Crystal record: YCuNiGe2 (I-4m2)

The starting structure is a calculated one from the Open Quantum Materials Database.

Method
The geometry is from PBEsol (VASP, 500 eV cutoff) under symmetry constraints. Single-point runs followed with the hybrid HSE06 (VASP). Values from the machine-learned potential MACE-MPA-0 follow a separate relaxation.

Computing times, on virtual CPUs of a shared AMD EPYC server
Method | k-points | One run
PBEsol (VASP) | 9×9×9 | 1.9 min on 2 CPUs
r2SCAN (VASP) | 9×9×9 | 2.9 min on 6 CPUs
SCAN+rVV10 (VASP) | 9×9×9 | 3.4 min on 8 CPUs
HSE06 (VASP) | 8×8×8 | 39 min on 16 CPUs
MACE-MPA-0 | n/a | under 1 s on 1 CPU
One run is the wall time to compute the 5-atom cell from scratch, at fixed geometry with those k-points, plus any analysis of its bands, orbitals and charges, which differs between methods. HSE06 (VASP) takes its exact exchange from every second k-point along each axis.

The properties listed below are for a state with no moment on Ni. Optical values are for the mean permittivity over polarisations, from direct transitions, broadened by 0.1 eV or more, and lack excitons, local fields and phonons. They have a k-mesh of their own (16×16×16), which can leave them a few per cent off. Free electrons have Gaussian fillings of 0.2 eV here, and an assumed damping of 0.1 eV. In tests on known metals, the reflectance of orange or red light was typically 5 points off, but up to 30 in coloured ones such as copper and gold. In tests on known crystals, the index and extinction at 193 nm were typically 0.1 off, and at times 0.6. HSE06 tends to make a metal's bands too wide and its moments too large, so a GGA is often nearer to measurement. The density of states is a broadened average over interpolated bands, and can be 20% or more from the value at the Fermi level itself.

Structure
The crystal is tetragonal (I-4m2). Its primitive cell in POSCAR format:
YCuNiGe2
1.0
-4.011 0 0
0 4.011 0
2.0055 -2.0055 -4.9586
Ni Cu Ge Y
1 1 2 1
Direct
0.25 0.75 0.5
0.75 0.25 0.5
0.6244 0.6244 0.2487
0.3756 0.3756 0.7513
0 0 0

Properties
Property | Method and value
Formation energy (eV/atom) | PBEsol gives −0.659, MACE-MPA-0 gives −0.600
Volume per atom (Å³) | PBEsol gives 15.95, MACE-MPA-0 gives 16.64
Reflectance at 589 nm (%) | PBEsol gives 44.4
Refractive index at 589 nm | PBEsol gives 2.82
Extinction coefficient at 193 nm | PBEsol gives 2.33
Bulk modulus (GPa) | MACE-MPA-0 gives 108
Density of states at E_F (states/eV per atom) | PBEsol gives 0.39, HSE06 gives 0.27

It has no band gap in PBEsol. It has none in HSE06 either.

Stability
At 0 K, MACE-MPA-0 finds no imaginary vibration in a supercell of 40 atoms.